Relaxed structures: TiN

In TiN, one N atom in 16 was replaced by B, C or Se. All runs used one cell of 32 atoms, in which the atoms and the lattice relaxed.

B substituting for N in TiN (Fm-3m), 1 in 16, relaxed in PBE (VASP):
{"group": "Im-3m", "cell": {"a": 8.527}, "sites": [["B", "2a", 0, 0, 0], ["N", "6b", 0, 0, 0.5], ["N", "24h", 0, 0.2509, 0.2509], ["Ti", "8c", 0.25, 0.25, 0.25], ["Ti", "12d", 0, 0.25, 0.5], ["Ti", "12e", 0, 0, 0.2508]]}

Se substituting for N in TiN (Fm-3m), 1 in 16, relaxed in PBE (VASP):
{"group": "Im-3m", "cell": {"a": 8.647}, "sites": [["N", "6b", 0, 0, 0.5], ["N", "24h", 0, 0.2508, 0.2508], ["Se", "2a", 0, 0, 0], ["Ti", "8c", 0.25, 0.25, 0.25], ["Ti", "12d", 0, 0.25, 0.5], ["Ti", "12e", 0, 0, 0.2766]]}
